Relaxed structures: Zr

One point defect at a time was put into pure Zr: H interstitial; C interstitial. The perfect cell has 36 atoms. Its lattice was held, and the atoms relaxed.

A neutral H interstitial in Zr (P63/mmc), 36-atom cell, relaxed in PBEsol (Quantum ESPRESSO):
{"group": "P-3m1", "cell": {"a": 9.55, "c": 10.234}, "sites": [["H", "1a", 0, 0, 0], ["Zr", "6i", 0.1107, 0.5553, 0.3739], ["Zr", "6i", 0.1108, 0.2216, 0.3745], ["Zr", "6i", 0.1119, 0.5559, 0.8737], ["Zr", "6i", 0.1131, 0.2261, 0.8747], ["Zr", "6i", 0.2224, 0.4448, 0.6232], ["Zr", "6i", 0.2226, 0.4451, 0.1248]]}

A neutral C interstitial in Zr (P63/mmc), 36-atom cell, relaxed in PBEsol (Quantum ESPRESSO):
{"group": "P-3m1", "cell": {"a": 9.55, "c": 10.234}, "sites": [["C", "1a", 0, 0, 0], ["Zr", "6i", 0.1105, 0.5553, 0.3745], ["Zr", "6i", 0.1107, 0.2214, 0.8729], ["Zr", "6i", 0.1114, 0.5557, 0.8739], ["Zr", "6i", 0.1119, 0.2238, 0.3757], ["Zr", "6i", 0.2231, 0.4462, 0.6241], ["Zr", "6i", 0.2234, 0.4468, 0.127]]}
